Relaxed structures: AuCu2Zn

In AuCu2Zn, every Cu atom was replaced by Fe, Ag or Pt. Each began in the structure of AuCu2Zn, and the atoms and the lattice relaxed within its symmetry.

AuCu2Zn (P4/mmm), relaxed in HSE06 (our DFT code):
{"group": "P4/mmm", "cell": {"a": 3.834, "c": 3.793}, "sites": [["Au", "1a", 0, 0, 0], ["Cu", "2e", 0, 0.5, 0.5], ["Zn", "1c", 0.5, 0.5, 0]]}

AuCu2Zn (P4/mmm), relaxed in optB88-vdW (SIESTA):
{"group": "P4/mmm", "cell": {"a": 3.842, "c": 3.811}, "sites": [["Au", "1a", 0, 0, 0], ["Cu", "2e", 0, 0.5, 0.5], ["Zn", "1c", 0.5, 0.5, 0]]}

AuFe2Zn (P4/mmm), spin-polarized, relaxed in PBEsol (our DFT code):
{"group": "P4/mmm", "cell": {"a": 3.676, "c": 3.909}, "sites": [["Au", "1a", 0, 0, 0], ["Fe", "2e", 0, 0.5, 0.5], ["Zn", "1c", 0.5, 0.5, 0]]}

AuFe2Zn (P4/mmm), spin-polarized, relaxed in HSE06 (our DFT code):
{"group": "P4/mmm", "cell": {"a": 3.767, "c": 4.088}, "sites": [["Au", "1a", 0, 0, 0], ["Fe", "2e", 0, 0.5, 0.5], ["Zn", "1c", 0.5, 0.5, 0]]}

AuFe2Zn (P4/mmm), spin-polarized, relaxed in optB88-vdW (SIESTA):
{"group": "P4/mmm", "cell": {"a": 3.724, "c": 4.026}, "sites": [["Au", "1a", 0, 0, 0], ["Fe", "2e", 0, 0.5, 0.5], ["Zn", "1c", 0.5, 0.5, 0]]}

AuAg2Zn (P4/mmm), relaxed in r2SCAN (our DFT code):
{"group": "P4/mmm", "cell": {"a": 3.966, "c": 4.202}, "sites": [["Ag", "2e", 0, 0.5, 0.5], ["Au", "1a", 0, 0, 0], ["Zn", "1c", 0.5, 0.5, 0]]}

AuAg2Zn (P4/mmm), relaxed in PBEsol (our DFT code):
{"group": "P4/mmm", "cell": {"a": 3.95, "c": 4.115}, "sites": [["Ag", "2e", 0, 0.5, 0.5], ["Au", "1a", 0, 0, 0], ["Zn", "1c", 0.5, 0.5, 0]]}

AuAg2Zn (P4/mmm), relaxed in HSE06 (our DFT code):
{"group": "P4/mmm", "cell": {"a": 3.985, "c": 4.239}, "sites": [["Ag", "2e", 0, 0.5, 0.5], ["Au", "1a", 0, 0, 0], ["Zn", "1c", 0.5, 0.5, 0]]}

AuAg2Zn (P4/mmm), relaxed in optB88-vdW (SIESTA):
{"group": "P4/mmm", "cell": {"a": 4.022, "c": 4.238}, "sites": [["Ag", "2e", 0, 0.5, 0.5], ["Au", "1a", 0, 0, 0], ["Zn", "1c", 0.5, 0.5, 0]]}

AuPt2Zn (P4/mmm), relaxed in optB88-vdW (SIESTA):
{"group": "P4/mmm", "cell": {"a": 4.008, "c": 3.956}, "sites": [["Au", "1a", 0, 0, 0], ["Pt", "2e", 0, 0.5, 0.5], ["Zn", "1c", 0.5, 0.5, 0]]}

AuAg2Zn (P4/mmm), held on the lattice of AuCu2Zn, relaxed in r2SCAN (our DFT code):
{"group": "P4/mmm", "cell": {"a": 3.799, "c": 3.753}, "sites": [["Ag", "2e", 0, 0.5, 0.5], ["Au", "1a", 0, 0, 0], ["Zn", "1c", 0.5, 0.5, 0]]}

AuAg2Zn (P4/mmm), held on the lattice of AuCu2Zn, relaxed in PBEsol (our DFT code):
{"group": "P4/mmm", "cell": {"a": 3.784, "c": 3.718}, "sites": [["Ag", "2e", 0, 0.5, 0.5], ["Au", "1a", 0, 0, 0], ["Zn", "1c", 0.5, 0.5, 0]]}

AuAg2Zn (P4/mmm), held on the lattice of AuCu2Zn, relaxed in HSE06 (our DFT code):
{"group": "P4/mmm", "cell": {"a": 3.836, "c": 3.792}, "sites": [["Ag", "2e", 0, 0.5, 0.5], ["Au", "1a", 0, 0, 0], ["Zn", "1c", 0.5, 0.5, 0]]}

AuAg2Zn (P4/mmm), held on the lattice of AuCu2Zn, relaxed in optB88-vdW (SIESTA):
{"group": "P4/mmm", "cell": {"a": 3.843, "c": 3.811}, "sites": [["Ag", "2e", 0, 0.5, 0.5], ["Au", "1a", 0, 0, 0], ["Zn", "1c", 0.5, 0.5, 0]]}
